Relaxed structures: ZrTi3Si4

In ZrTi3Si4, every Ti atom was replaced by Hf or Ta. Each began in the structure of ZrTi3Si4, and the atoms and the lattice relaxed within its symmetry.

ZrHf3Si4 (Pm), relaxed in r2SCAN (VASP):
{"group": "Pm", "cell": {"a": 5.244, "b": 3.777, "c": 6.896, "beta": 90.12}, "sites": [["Hf", "1a", 0.8746, 0, 0.1754], ["Hf", "1b", 0.1254, 0.5, 0.825], ["Hf", "1b", 0.3738, 0.5, 0.3236], ["Si", "1a", 0.1385, 0, 0.5419], ["Si", "1a", 0.3605, 0, 0.0436], ["Si", "1b", 0.6385, 0.5, 0.9591], ["Si", "1b", 0.8624, 0.5, 0.4555], ["Zr", "1a", 0.6262, 0, 0.6759]]}

ZrTa3Si4 (Pm), relaxed in r2SCAN (VASP):
{"group": "Pm", "cell": {"a": 5.052, "b": 3.788, "c": 6.567, "beta": 90.76}, "sites": [["Si", "1a", 0.1374, 0, 0.5395], ["Si", "1a", 0.3587, 0, 0.0469], ["Si", "1b", 0.637, 0.5, 0.9642], ["Si", "1b", 0.866, 0.5, 0.4497], ["Ta", "1a", 0.8728, 0, 0.1762], ["Ta", "1b", 0.1257, 0.5, 0.8244], ["Ta", "1b", 0.3738, 0.5, 0.3222], ["Zr", "1a", 0.6288, 0, 0.6769]]}

ZrHf3Si4 (Pm), held on the lattice of ZrTi3Si4, relaxed in r2SCAN (VASP):
{"group": "Pm", "cell": {"a": 5.085, "b": 3.676, "c": 6.652, "beta": 90.64}, "sites": [["Hf", "1a", 0.8757, 0, 0.1746], ["Hf", "1b", 0.1243, 0.5, 0.8257], ["Hf", "1b", 0.3733, 0.5, 0.3244], ["Si", "1a", 0.138, 0, 0.5418], ["Si", "1a", 0.3619, 0, 0.0431], ["Si", "1b", 0.6372, 0.5, 0.9592], ["Si", "1b", 0.8629, 0.5, 0.4559], ["Zr", "1a", 0.6267, 0, 0.6751]]}

ZrHf3Si4 (Pm), held on the lattice of ZrTi3Si4, relaxed in PBEsol (SIESTA):
{"group": "Pm", "cell": {"a": 5.067, "b": 3.665, "c": 6.611, "beta": 90.62}, "sites": [["Hf", "1a", 0.8752, 0, 0.1746], ["Hf", "1b", 0.1248, 0.5, 0.8257], ["Hf", "1b", 0.3729, 0.5, 0.3246], ["Si", "1a", 0.1396, 0, 0.5425], ["Si", "1a", 0.3605, 0, 0.0435], ["Si", "1b", 0.6388, 0.5, 0.9584], ["Si", "1b", 0.8611, 0.5, 0.4558], ["Zr", "1a", 0.6271, 0, 0.675]]}
